Relaxed structures: Ta2N

In Ta2N, one N atom in 9 (site 2 of 2) was replaced by B, P or Se. All runs used one cell of 27 atoms, in which the atoms and the lattice relaxed.

B substituting for N (site 2 of 2) in Ta2N (P-31m), 1 in 9, relaxed in r2SCAN:
{"group": "R32", "cell": {"a": 9.207, "c": 14.791}, "sites": [["B", "3a", 0, 0, 0], ["N", "6c", 0, 0, 0.3332], ["N", "9d", 0, 0.3354, 0], ["N", "9e", 0, 0.6666, 0.5], ["Ta", "18f", 0.106, 0.2245, 0.0863], ["Ta", "18f", 0.1094, 0.8873, 0.4171], ["Ta", "18f", 0.11, 0.8881, 0.7512]]}

B substituting for N (site 2 of 2) in Ta2N (P-31m), 1 in 9, relaxed in PBEsol:
{"group": "R32", "cell": {"a": 9.161, "c": 14.733}, "sites": [["B", "3a", 0, 0, 0], ["N", "6c", 0, 0, 0.3333], ["N", "9d", 0, 0.3352, 0], ["N", "9e", 0, 0.6666, 0.5], ["Ta", "18f", 0.1069, 0.2249, 0.0862], ["Ta", "18f", 0.1094, 0.8874, 0.4169], ["Ta", "18f", 0.1102, 0.8882, 0.751]]}

B substituting for N (site 2 of 2) in Ta2N (P-31m), 1 in 9, relaxed in r2SCAN+SOC:
{"group": "R32", "cell": {"a": 9.203, "c": 14.783}, "sites": [["B", "3a", 0, 0, 0], ["N", "6c", 0, 0, 0.3333], ["N", "9d", 0, 0.3354, 0], ["N", "9e", 0, 0.6666, 0.5], ["Ta", "18f", 0.1061, 0.2245, 0.0863], ["Ta", "18f", 0.1094, 0.8873, 0.4171], ["Ta", "18f", 0.11, 0.8882, 0.7512]]}

B substituting for N (site 2 of 2) in Ta2N (P-31m), 1 in 9, relaxed in HSE06:
{"group": "R32", "cell": {"a": 9.188, "c": 14.76}, "sites": [["B", "3b", 0, 0, 0.5], ["N", "6c", 0, 0, 0.1669], ["N", "9d", 0, 0.6669, 0], ["N", "9e", 0, 0.3354, 0.5], ["Ta", "18f", 0.1057, 0.2248, 0.5864], ["Ta", "18f", 0.1093, 0.8873, 0.9168], ["Ta", "18f", 0.1098, 0.8881, 0.2512]]}

P substituting for N (site 2 of 2) in Ta2N (P-31m), 1 in 9, relaxed in r2SCAN:
{"group": "R32", "cell": {"a": 9.28, "c": 14.914}, "sites": [["N", "6c", 0, 0, 0.3319], ["N", "9d", 0, 0.3378, 0], ["N", "9e", 0, 0.6668, 0.5], ["P", "3a", 0, 0, 0], ["Ta", "18f", 0.0948, 0.5357, 0.7575], ["Ta", "18f", 0.1062, 0.8848, 0.415], ["Ta", "18f", 0.1085, 0.8869, 0.7511]]}

P substituting for N (site 2 of 2) in Ta2N (P-31m), 1 in 9, relaxed in PBEsol:
{"group": "R32", "cell": {"a": 9.231, "c": 14.859}, "sites": [["N", "6c", 0, 0, 0.1681], ["N", "9d", 0, 0.6669, 0], ["N", "9e", 0, 0.3378, 0.5], ["P", "3b", 0, 0, 0.5], ["Ta", "18f", 0.0945, 0.5366, 0.2574], ["Ta", "18f", 0.1064, 0.8851, 0.915], ["Ta", "18f", 0.1089, 0.8871, 0.2508]]}

P substituting for N (site 2 of 2) in Ta2N (P-31m), 1 in 9, relaxed in r2SCAN+SOC:
{"group": "R32", "cell": {"a": 9.275, "c": 14.911}, "sites": [["N", "6c", 0, 0, 0.1681], ["N", "9d", 0, 0.667, 0], ["N", "9e", 0, 0.3379, 0.5], ["P", "3b", 0, 0, 0.5], ["Ta", "18f", 0.0949, 0.5355, 0.2577], ["Ta", "18f", 0.1062, 0.8849, 0.915], ["Ta", "18f", 0.1083, 0.8868, 0.2511]]}

P substituting for N (site 2 of 2) in Ta2N (P-31m), 1 in 9, relaxed in HSE06:
{"group": "R32", "cell": {"a": 9.259, "c": 14.883}, "sites": [["N", "6c", 0, 0, 0.1682], ["N", "9d", 0, 0.667, 0], ["N", "9e", 0, 0.3376, 0.5], ["P", "3b", 0, 0, 0.5], ["Ta", "18f", 0.0947, 0.5358, 0.2574], ["Ta", "18f", 0.1063, 0.885, 0.9149], ["Ta", "18f", 0.1083, 0.8866, 0.251]]}

Se substituting for N (site 2 of 2) in Ta2N (P-31m), 1 in 9, relaxed in r2SCAN:
{"group": "R32", "cell": {"a": 9.312, "c": 15.014}, "sites": [["N", "6c", 0, 0, 0.1696], ["N", "9d", 0, 0.6678, 0], ["N", "9e", 0, 0.3385, 0.5], ["Se", "3b", 0, 0, 0.5], ["Ta", "18f", 0.085, 0.5286, 0.26], ["Ta", "18f", 0.1043, 0.8837, 0.9133], ["Ta", "18f", 0.1085, 0.8877, 0.2519]]}

Se substituting for N (site 2 of 2) in Ta2N (P-31m), 1 in 9, relaxed in PBEsol:
{"group": "R32", "cell": {"a": 9.266, "c": 14.938}, "sites": [["N", "6c", 0, 0, 0.3305], ["N", "9d", 0, 0.3386, 0], ["N", "9e", 0, 0.6678, 0.5], ["Se", "3a", 0, 0, 0], ["Ta", "18f", 0.0853, 0.5303, 0.7595], ["Ta", "18f", 0.1047, 0.8842, 0.4135], ["Ta", "18f", 0.1089, 0.8876, 0.7515]]}

Se substituting for N (site 2 of 2) in Ta2N (P-31m), 1 in 9, relaxed in r2SCAN+SOC:
{"group": "R32", "cell": {"a": 9.307, "c": 15.009}, "sites": [["N", "6c", 0, 0, 0.1696], ["N", "9d", 0, 0.6681, 0], ["N", "9e", 0, 0.3384, 0.5], ["Se", "3b", 0, 0, 0.5], ["Ta", "18f", 0.0852, 0.5285, 0.2603], ["Ta", "18f", 0.1044, 0.8839, 0.9133], ["Ta", "18f", 0.1084, 0.8875, 0.2518]]}

Se substituting for N (site 2 of 2) in Ta2N (P-31m), 1 in 9, relaxed in HSE06:
{"group": "R32", "cell": {"a": 9.289, "c": 14.98}, "sites": [["N", "6c", 0, 0, 0.1696], ["N", "9d", 0, 0.668, 0], ["N", "9e", 0, 0.3383, 0.5], ["Se", "3b", 0, 0, 0.5], ["Ta", "18f", 0.0853, 0.5292, 0.2596], ["Ta", "18f", 0.1044, 0.8838, 0.9132], ["Ta", "18f", 0.1083, 0.8874, 0.2517]]}
